Computed properties of CdHg4SSe4 (I-4m2)

The starting structure is that of CdHg4Se5 (I-4m2), with 1/5 of the Se replaced by S in one ordered arrangement.

How was it computed?
r2SCAN: meta-GGA DFT (our DFT code), gave the structure
HSE06: hybrid DFT (VASP), at the r2SCAN geometry
PBEsol: plane-wave DFT (our DFT code), relaxed for itself

Computing times, on virtual CPUs of a shared AMD EPYC server
Method | k-points | One run
r2SCAN (our DFT code) | 6×6×6 | 2.7 min on 1 CPU
r2SCAN (VASP) | 6×6×6 | not given
PBEsol (our DFT code) | 6×6×6 | 84 s on 1 CPU
r2SCAN+SOC (our DFT code) | 6×6×6 | 3 min on 2 CPUs
HSE06 (VASP) | 3×3×3 | not given
HISS (our DFT code) | 3×3×3 | 74 s on 2 CPUs
One run is the wall time to compute the 10-atom cell from scratch, at fixed geometry with those k-points, plus any analysis of its bands, orbitals and charges, which differs between methods.

Spin-orbit coupling is left out of the properties listed below, though the crystal holds Hg. The formation energy's elemental references include the S8 molecule.

What does the calculation predict?
Property | Method and value
Band gap (eV) | r2SCAN gives 0.00, HSE06 gives 0.21, PBEsol gives 0.00
Formation energy (eV/atom) | r2SCAN gives −0.346, PBEsol gives −0.274
Volume per atom (Å³) | r2SCAN gives 28.69, PBEsol gives 27.98
Bulk modulus (GPa) | PBEsol gives 53
Shear modulus (GPa) | PBEsol gives 15
Debye temperature from elasticity (K) | PBEsol gives 154

It has no band gap in r2SCAN. The hybrid HISS in our DFT code disagrees on the band gap, giving 0.54 eV.

What is known of its stability?
At 0 K, PBEsol finds no imaginary vibration at the zone centre.

Where are the atoms?
The crystal is tetragonal (I-4m2). Its primitive cell in extended XYZ format, in Å:
10
Lattice="0 -4.3374 0 -4.3374 0 0 2.1687 -2.1687 -15.2483" pbc="T T T"
S 0 -2.169 -7.624
Se -2.169 -4.337 -10.593
Se 0 -2.169 -13.719
Se 0 -2.169 -1.529
Se -2.169 -4.337 -4.656
Cd -2.169 -2.169 0
Hg 0 -4.337 -3.097
Hg -2.169 -2.169 -6.215
Hg 0 -4.337 -9.033
Hg -2.169 -2.169 -12.151

Cd has 4 Se at 2.65 Å.